Relaxed structures: NiSb2

One point defect at a time was put into NiSb2: Ni vacancy; Sb vacancy; Sb interstitial. The perfect cell has 24 atoms. Its lattice was held, and the atoms relaxed.

NiSb2 (Pnnm), relaxed in r2SCAN:
{"group": "Pnnm", "cell": {"a": 5.212, "b": 6.309, "c": 3.855}, "sites": [["Ni", "2a", 0, 0, 0], ["Sb", "4g", 0.2187, 0.6396, 0]]}

A neutral Ni vacancy in NiSb2 (Pnnm), 24-atom cell, relaxed in r2SCAN:
{"group": "C2/m", "cell": {"a": 10.424, "b": 15.42, "c": 8.184, "beta": 129.56}, "sites": [["Ni", "2b", 0, 0.5, 0], ["Ni", "4g", 0, 0.2463, 0], ["Ni", "4h", 0, 0.1249, 0.5], ["Ni", "4h", 0, 0.3744, 0.5], ["Sb", "4i", 0.2105, 0.5, 0.6458], ["Sb", "4i", 0.2123, 0, 0.6386], ["Sb", "8j", 0.0688, 0.1221, 0.8555], ["Sb", "8j", 0.0704, 0.3735, 0.8606], ["Sb", "8j", 0.2091, 0.2491, 0.6418]]}

A neutral Ni vacancy in NiSb2 (Pnnm), 24-atom cell, relaxed in PBEsol:
{"group": "C2/m", "cell": {"a": 10.32, "b": 15.301, "c": 8.123, "beta": 129.44}, "sites": [["Ni", "2b", 0, 0.5, 0], ["Ni", "4g", 0, 0.2456, 0], ["Ni", "4h", 0, 0.1247, 0.5], ["Ni", "4h", 0, 0.3749, 0.5], ["Sb", "4i", 0.2128, 0, 0.6401], ["Sb", "4i", 0.2144, 0.5, 0.6531], ["Sb", "8j", 0.0654, 0.1198, 0.8544], ["Sb", "8j", 0.0688, 0.3733, 0.8591], ["Sb", "8j", 0.2096, 0.249, 0.6437]]}

A neutral Sb vacancy in NiSb2 (Pnnm), 24-atom cell, relaxed in r2SCAN:
23
Lattice="-5.2122 6.3092 0 -5.2122 -6.3092 0 5.2122 0 7.7102" pbc="T T T"
Sb -6.241 -2.417 0
Ni -0.124 -0.14 0
Ni -5.204 -0.026 0
Sb -4.067 2.283 0
Sb -6.465 3.916 0
Sb -3.734 -0.897 1.931
Sb -6.717 0.896 1.881
Sb -1.445 0.906 1.893
Ni -2.625 3.178 1.925
Sb -3.783 5.448 1.878
Ni -2.52 -3.109 2.045
Sb -4.068 -4.024 3.823
Ni -5.215 0.037 3.827
Sb -1.114 4.092 3.783
Sb -1.114 -2.217 3.927
Ni -0.003 0.037 3.884
Sb -4.068 2.286 3.888
Ni -2.52 3.2 5.665
Sb -1.445 -5.404 5.817
Ni -2.625 -3.131 5.786
Sb -3.783 -0.861 5.832
Sb 1.479 -0.897 5.779
Sb -1.505 0.896 5.829

A neutral Sb vacancy in NiSb2 (Pnnm), 24-atom cell, relaxed in PBEsol:
23
Lattice="-5.1598 6.2738 0 -5.1598 -6.2738 0 5.1598 0 7.6505" pbc="T T T"
Sb -6.147 -2.414 0
Ni -0.122 -0.13 0
Ni -5.149 -0.029 0
Sb -4.023 2.257 0
Sb -6.408 3.912 0
Sb -3.702 -0.902 1.917
Sb -6.64 0.899 1.866
Sb -1.42 0.917 1.877
Ni -2.599 3.16 1.907
Sb -3.752 5.404 1.863
Ni -2.506 -3.098 2.023
Sb -4.022 -4.012 3.803
Ni -5.164 0.038 3.798
Sb -4.022 2.261 3.847
Sb -1.116 4.082 3.759
Sb -1.116 -2.192 3.891
Ni -0.004 0.038 3.852
Ni -2.506 3.176 5.628
Ni -2.599 -3.113 5.744
Sb 1.458 -0.902 5.733
Sb -1.42 -5.356 5.774
Sb -3.752 -0.87 5.787
Sb -1.481 0.899 5.784

A neutral Sb interstitial in NiSb2 (Pnnm), 24-atom cell, relaxed in r2SCAN:
25
Lattice="-5.2122 6.3092 0 -5.2122 -6.3092 0 5.2122 0 7.7102" pbc="T T T"
Sb -6.479 -2.265 0.03
Sb -2.85 -3.152 1.928
Sb -3.852 -0.564 1.928
Sb -6.64 0.644 1.928
Sb -1.455 0.942 1.928
Ni -5.509 3.152 1.928
Ni -2.721 3.151 1.928
Sb -4.005 5.385 1.928
Sb -1.267 4.044 3.825
Ni -5.287 -0.056 3.916
Ni -0.093 0.04 3.91
Sb -4.139 2.191 3.866
Sb -1.104 -2.172 4.162
Sb 0.91 2.237 4.173
Sb -1.56 -5.426 5.733
Ni -2.686 3.153 5.729
Ni -2.686 -3.156 5.836
Sb -3.834 -0.905 5.799
Sb 1.378 -0.905 5.766
Sb -1.56 0.884 5.833
Sb 0.91 -4.072 7.392
Sb -1.104 4.137 7.404
Ni -0.075 -0.056 7.649
Ni 5.119 0.04 7.655
Sb 1.073 2.191 7.7

A neutral Sb interstitial in NiSb2 (Pnnm), 24-atom cell, relaxed in PBEsol:
25
Lattice="-5.1598 6.2738 0 -5.1598 -6.2738 0 5.1598 0 7.6505" pbc="T T T"
Sb -6.421 -2.235 0.04
Sb -2.841 -3.143 1.913
Sb -3.793 -0.553 1.913
Sb -6.581 0.641 1.913
Sb -1.412 0.972 1.913
Ni -5.454 3.131 1.913
Ni -2.707 3.138 1.913
Sb -3.967 5.348 1.913
Sb -4.084 2.158 3.837
Sb -1.262 4.039 3.786
Ni -5.23 -0.06 3.887
Ni -0.093 0.041 3.878
Sb -1.105 -2.153 4.132
Sb 0.898 2.22 4.164
Sb -1.54 -5.388 5.683
Sb 1.359 -0.915 5.719
Ni -2.653 3.134 5.678
Ni -2.653 -3.139 5.798
Sb -3.801 -0.915 5.757
Sb -1.54 0.885 5.793
Sb 0.898 -4.054 7.311
Sb -1.105 4.12 7.344
Ni -0.071 -0.06 7.589
Ni 5.067 0.041 7.598
Sb 1.076 2.158 7.639
